Relaxed structures: Au7Ag6

Films of Au7Ag6 with (10-11) faces were cut to different thicknesses. Each has the bulk's composition, and bare surfaces. The in-plane lattice was held at the bulk's, and all atoms relaxed.

Au7Ag6 (R-3m), relaxed in PBEsol:
{"group": "R-3m", "cell": {"a": 5.419, "c": 27.56}, "sites": [["Ag", "6c", 0, 0, 0.1667], ["Ag", "6c", 0, 0, 0.3455], ["Ag", "6c", 0, 0, 0.4503], ["Au", "3a", 0, 0, 0], ["Au", "18h", 0.0031, 0.5015, 0.4141]]}

The (10-11) surface of Au7Ag6 (R-3m), 4.6 Å film, relaxed in r2SCAN:
13
Lattice="9.8226 0.0049 0 -1.5291 5.2583 0 0 0 17.167" pbc="T T F"
Au 2.032 3.442 6.719
Ag 3.716 1.081 6.861
Ag 1.031 0.3 7.245
Au 7.987 0.879 7.906
Au 7.213 3.541 7.906
Ag 4.401 4.131 8.031
Au 0.001 2.852 8.583
Ag 5.425 1.578 9.136
Au 2.612 2.167 9.261
Au 1.838 4.83 9.261
Ag 0.501 0.146 9.922
Ag 6.109 4.628 10.305
Au 7.793 2.266 10.448

The (10-11) surface of Au7Ag6 (R-3m), 4.6 Å film, relaxed in PBEsol:
13
Lattice="9.7053 0.0004 0 -1.5133 5.2038 0 0 0 17.167" pbc="T T F"
Au 1.991 3.401 6.746
Ag 3.691 1.073 6.882
Ag 1.045 0.304 7.269
Au 7.891 0.864 7.917
Au 7.124 3.502 7.917
Ag 4.336 4.083 8.049
Au 0 2.822 8.583
Ag 5.369 1.561 9.118
Au 2.581 2.142 9.25
Au 1.814 4.78 9.25
Ag 0.469 0.136 9.898
Ag 6.015 4.571 10.285
Au 7.714 2.243 10.421

The (10-11) surface of Au7Ag6 (R-3m), 9.3 Å film, relaxed in r2SCAN:
26
Lattice="9.8226 0.0049 0 -1.5291 5.2583 0 0 0 21.7939" pbc="T T F"
Au 2.204 3.492 6.68
Ag 3.722 1.082 6.888
Ag 0.818 0.238 7.592
Au 7.81 0.822 7.949
Au 7.033 3.494 7.949
Au -0.111 2.819 8.074
Ag 4.364 4.12 8.296
Au 2.445 2.135 9.162
Au 1.68 4.767 9.162
Ag 5.345 1.554 9.411
Au 7.955 2.313 10.299
Ag 0.741 0.216 10.501
Ag 6.219 4.66 10.542
Ag 0.792 3.082 11.293
Ag 3.608 3.901 11.252
Au 3.401 0.989 11.495
Ag 6.011 1.748 12.383
Au 8.911 1.167 12.632
Au 8.147 3.794 12.632
Ag 5.463 4.44 13.498
Au 1.645 0.478 13.719
Au 3.546 2.48 13.845
Au 2.794 5.067 13.845
Ag 0.716 3.06 14.202
Ag 7.634 2.22 14.906
Au 7.623 5.068 15.114

The (10-11) surface of Au7Ag6 (R-3m), 9.3 Å film, relaxed in PBEsol:
26
Lattice="9.7053 0.0004 0 -1.5133 5.2038 0 0 0 21.7939" pbc="T T F"
Au 2.188 3.458 6.717
Ag 3.729 1.084 6.952
Ag 0.814 0.237 7.63
Au 7.716 0.812 7.976
Au 6.948 3.453 7.976
Au -0.101 2.793 8.097
Ag 4.306 4.074 8.344
Au 2.416 2.112 9.177
Au 1.659 4.717 9.177
Ag 5.288 1.538 9.449
Au 7.887 2.294 10.298
Ag 0.717 0.208 10.493
Ag 6.142 4.608 10.542
Ag 0.797 3.054 11.301
Ag 3.563 3.858 11.252
Au 3.332 0.969 11.496
Ag 5.93 1.725 12.345
Au 8.802 1.151 12.617
Au 8.047 3.749 12.617
Ag 5.399 4.392 13.45
Au 1.615 0.47 13.697
Au 3.503 2.451 13.818
Au 2.758 5.014 13.818
Ag 0.7 3.025 14.164
Ag 7.49 2.178 14.842
Au 7.517 5.008 15.077

The (10-11) surface of Au7Ag6 (R-3m), 13.9 Å film, relaxed in r2SCAN:
39
Lattice="9.8226 0.0049 0 -1.5291 5.2583 0 0 0 26.4208" pbc="T T F"
Au 2.156 3.479 6.654
Ag 3.691 1.073 6.929
Ag 0.73 0.212 7.58
Au 7.733 0.799 7.943
Au 6.956 3.473 7.943
Au -0.185 2.798 7.991
Ag 4.269 4.093 8.303
Au 2.3 2.108 9.161
Au 1.543 4.713 9.161
Ag 5.347 1.555 9.35
Au 8.014 2.33 10.285
Ag 0.615 0.179 10.48
Ag 6.139 4.637 10.508
Ag 3.56 3.887 11.221
Au 3.498 1.017 11.359
Ag 0.8 3.084 11.611
Ag 5.959 1.733 12.434
Au 8.676 1.106 12.664
Au 7.916 3.719 12.664
Au 1.532 0.445 13.21
Au 3.441 2.436 13.757
Au 2.681 5.048 13.757
Ag 5.399 4.421 13.987
Ag 0.735 3.065 14.809
Au 7.86 5.137 15.062
Ag 7.798 2.268 15.2
Ag 2.449 0.712 15.941
Ag 5.218 1.517 15.912
Au 3.344 3.824 16.136
Ag 6.01 4.599 17.071
Au -0.008 1.437 17.26
Au -0.765 4.042 17.26
Ag 7.088 2.061 18.118
Au 1.72 3.352 18.43
Au 5.153 0.097 18.478
Au 4.402 2.682 18.478
Ag 2.334 0.679 18.841
Ag 7.667 5.081 19.492
Au -0.621 2.671 19.767

The (10-11) surface of Au7Ag6 (R-3m), 13.9 Å film, relaxed in PBEsol (doubtful: this method may have relaxed the cell to another structure than the given one):
39
Lattice="9.7053 0.0004 0 -1.5133 5.2038 0 0 0 26.4208" pbc="T T F"
Au 2.323 3.497 6.733
Ag 4.197 1.22 7.233
Ag 0.761 0.221 7.69
Au -0.072 2.801 7.883
Au 7.699 0.819 7.981
Au 6.938 3.437 7.981
Ag 4.31 4.075 8.462
Au 2.345 2.104 9.178
Au 1.594 4.686 9.178
Ag 5.528 1.608 9.668
Au 8.229 2.393 10.251
Ag 0.699 0.203 10.514
Ag 6.173 4.617 10.522
Ag 3.627 3.877 11.282
Au 3.481 1.012 11.386
Ag 0.931 3.093 11.694
Au 8.599 1.107 12.641
Ag 5.894 1.714 12.589
Au 7.852 3.677 12.641
Au 1.513 0.44 13.21
Au 3.367 2.407 13.78
Ag 5.325 4.37 13.832
Au 2.62 4.978 13.78
Ag 0.583 2.991 14.727
Au 7.738 5.072 15.035
Ag 7.592 2.208 15.139
Ag 2.328 0.677 15.907
Ag 5.045 1.467 15.899
Au 2.99 3.691 16.17
Ag 5.691 4.477 16.753
Au -0.081 1.398 17.243
Au -0.832 3.98 17.243
Ag 6.909 2.009 17.959
Au 5.033 0.062 18.44
Au 4.281 2.647 18.44
Au 1.585 3.283 18.538
Ag 2.266 0.659 18.731
Ag 7.022 4.864 19.188
Au 8.896 2.587 19.688
